Computed properties of CuZnAsCl (Cm)

This crystal was derived from MnZnAsCl (P3m1; itself made from MnS by substitution) by replacing Mn by Cu.

VASP relaxed the cell in PBE+D3(BJ), with PBE PAW potentials (Cl, Cu, Zn, As), a 500 eV cutoff, Gaussian smearing of 0.1 eV.

Computing times, on virtual CPUs of a shared server
Method | k-points | One run
PBE+D3(BJ) (VASP) | 8×6×8 | 3 min on 4 CPUs
One run is the wall time to compute the 8-atom cell from scratch, at fixed geometry with those k-points, plus any analysis of its bands, orbitals and charges, which differs between methods.

The cell's proportions changed by 32% as it relaxed. A machine-learned potential finds that this structure, once disturbed, distorts and gains at least 56 meV per atom. The density of states is a broadened average over interpolated bands, and can be 20% or more from the value at the Fermi level itself.

Formation energy (eV/atom): PBE+D3(BJ) gives −0.150
Volume per atom (Å³): PBE+D3(BJ) gives 20.24
Density of states within 0.4 eV of E_F (states/eV per atom): PBE+D3(BJ) gives 0.23

It has no band gap in PBE+D3(BJ), and the states at the Fermi level are mainly As p and Cu d. With 11×7×11 k-points in place of 8×6×8, PBE+D3(BJ) gives a density of states within 0.4 eV of E_F of 0.21 states/eV per atom. Local-orbital LDA in the program CP2K has no result, as it relaxes the parent to another structure.

The crystal is monoclinic (Cm). Its 8-atom cell in fractional coordinates:
a, b, c = 4.078, 5.811, 7.692 Å; α, β, γ = 67.99°, 74.63°, 90°
Cl 0.9303 0.9609 0.1394
Cl 0.4303 0.4609 0.1394
Cu 0.0113 0.6797 0.9775
Cu 0.5113 0.1797 0.9775
Zn 0.757 0.7661 0.486
Zn 0.257 0.2661 0.486
As 0.1764 0.8016 0.6471
As 0.6764 0.3016 0.6471